Relaxed structures: TiMoCo6

In TiMoCo6, one Co atom in 24 (next to 8 Co, 2 Mo and 2 Ti) was replaced by Al or Fe. All runs used one cell of 32 atoms, in which the atoms and the lattice relaxed.

TiMoCo6 (P4/mmm), relaxed in r2SCAN:
{"group": "P4/mmm", "cell": {"a": 3.547, "c": 7.087}, "sites": [["Co", "1c", 0.5, 0.5, 0], ["Co", "1d", 0.5, 0.5, 0.5], ["Co", "4i", 0, 0.5, 0.253], ["Mo", "1b", 0, 0, 0.5], ["Ti", "1a", 0, 0, 0]]}

Al substituting for Co (next to 8 Co, 2 Mo and 2 Ti) in TiMoCo6 (P4/mmm), 1 in 24, relaxed in r2SCAN:
32
Lattice="0 7.0395 0 -7.163 0 0 3.5815 3.5198 7.1557" pbc="T T T"
Co -1.791 1.776 0
Ti -3.577 3.52 0.009
Ti -0.005 3.52 0.009
Co -1.791 5.264 0
Co -3.559 1.756 1.814
Co -0.023 1.756 1.814
Co -5.372 3.52 1.813
Co -1.791 3.52 1.819
Co -3.559 5.283 1.814
Co -0.023 5.283 1.814
Al -5.372 7.04 1.774
Co -1.791 7.04 1.814
Co -1.791 1.772 3.589
Mo -3.584 3.52 3.574
Mo 0.003 3.52 3.574
Co -1.791 5.267 3.589
Co 1.791 5.289 3.597
Mo -3.511 7.04 3.642
Mo -0.07 7.04 3.642
Co 1.791 8.79 3.597
Co 1.791 3.52 5.326
Co -3.585 5.279 5.345
Co 0.003 5.279 5.345
Co -1.791 7.04 5.348
Co 1.791 7.04 5.334
Co -3.585 8.8 5.345
Co 0.003 8.8 5.345
Co -1.791 3.52 5.354
Ti 0.087 3.52 7.088
Ti 3.495 3.52 7.088
Co -1.791 5.274 7.139
Co -1.791 8.805 7.139

Al substituting for Co (next to 8 Co, 2 Mo and 2 Ti) in TiMoCo6 (P4/mmm), 1 in 24, relaxed in PBEsol:
32
Lattice="0 7.0216 0 -7.1369 0 0 3.5684 3.5108 7.1275" pbc="T T T"
Co -1.784 1.771 0.001
Ti -3.563 3.511 0.011
Ti -0.005 3.511 0.011
Co -1.784 5.251 0.001
Co -3.545 1.751 1.805
Co -0.023 1.751 1.805
Co -5.353 3.511 1.806
Co -1.784 3.511 1.814
Co -3.545 5.271 1.805
Co -0.023 5.271 1.805
Al -5.353 7.022 1.763
Co -1.784 7.022 1.807
Co -1.784 1.768 3.573
Mo -3.572 3.511 3.558
Mo 0.004 3.511 3.558
Co -1.784 5.254 3.573
Co 1.784 5.275 3.584
Mo -3.499 7.022 3.628
Mo -0.07 7.022 3.628
Co 1.784 8.768 3.584
Co -1.784 3.511 5.332
Co 1.784 3.511 5.307
Co -3.571 5.266 5.326
Co 0.003 5.266 5.326
Co -1.784 7.022 5.328
Co 1.784 7.022 5.315
Co -3.571 8.777 5.326
Co 0.003 8.777 5.326
Ti 0.088 3.511 7.058
Ti 3.481 3.511 7.058
Co -1.784 5.263 7.11
Co -1.784 8.781 7.11

Fe substituting for Co (next to 8 Co, 2 Mo and 2 Ti) in TiMoCo6 (P4/mmm), 1 in 24, spin-polarized, relaxed in r2SCAN (doubtful: the cells may be in different spin or electronic states, so their differences needn't come from the stated change):
32
Lattice="0 7.1095 0 -7.2088 0 0 3.6044 3.5548 7.1191" pbc="T T T"
Co -1.802 1.788 0.001
Ti -7.199 3.555 0.004
Ti -3.615 3.555 0.004
Co -1.802 5.322 0.001
Co -3.594 1.775 1.805
Co -0.011 1.775 1.805
Co -5.407 3.555 1.803
Co -1.802 3.555 1.8
Co -3.594 5.334 1.805
Co -0.011 5.334 1.805
Fe -5.407 7.11 1.783
Co -1.802 7.11 1.799
Co -1.802 1.781 3.564
Mo -3.609 3.555 3.559
Mo 0.004 3.555 3.559
Co -1.802 5.329 3.564
Co 1.802 5.332 3.572
Mo -3.589 7.11 3.574
Mo -0.015 7.11 3.574
Co 1.802 8.887 3.572
Co -1.802 3.555 5.324
Co 1.802 3.555 5.322
Co -3.61 5.334 5.316
Co 0.006 5.334 5.316
Co -1.802 7.11 5.329
Co 1.802 7.11 5.314
Co -3.61 8.885 5.316
Co 0.006 8.885 5.316
Ti 0.02 3.555 7.096
Ti 3.584 3.555 7.096
Co -1.802 5.332 7.105
Co -1.802 8.887 7.105

Fe substituting for Co (next to 8 Co, 2 Mo and 2 Ti) in TiMoCo6 (P4/mmm), 1 in 24, spin-polarized, relaxed in PBEsol:
32
Lattice="0 7.0698 0 -7.0757 0 0 3.5378 3.5349 7.0626" pbc="T T T"
Co -5.307 1.759 0.001
Co -1.769 1.771 0
Co -5.307 5.311 0.001
Co -1.769 5.299 0
Co -3.535 1.765 1.785
Co -0.003 1.765 1.785
Co -5.307 3.535 1.783
Co -1.769 3.535 1.785
Co -3.535 5.305 1.785
Co -0.003 5.305 1.785
Fe -5.307 7.07 1.79
Co -1.769 7.07 1.787
Co -1.769 1.77 3.531
Mo -3.535 3.535 3.532
Mo -0.002 3.535 3.532
Co -1.769 5.3 3.531
Co 1.769 5.303 3.534
Mo -3.541 7.07 3.53
Mo 0.003 7.07 3.53
Co 1.769 8.836 3.534
Co -1.769 3.535 5.278
Co 1.769 3.535 5.278
Co -3.538 5.302 5.278
Co 0 5.302 5.278
Co -1.769 7.07 5.276
Co 1.769 7.07 5.278
Co -3.538 8.838 5.278
Co 0 8.838 5.278
Ti 0.007 3.535 7.059
Ti 3.531 3.535 7.059
Ti -3.534 7.07 7.06
Ti -0.004 7.07 7.06
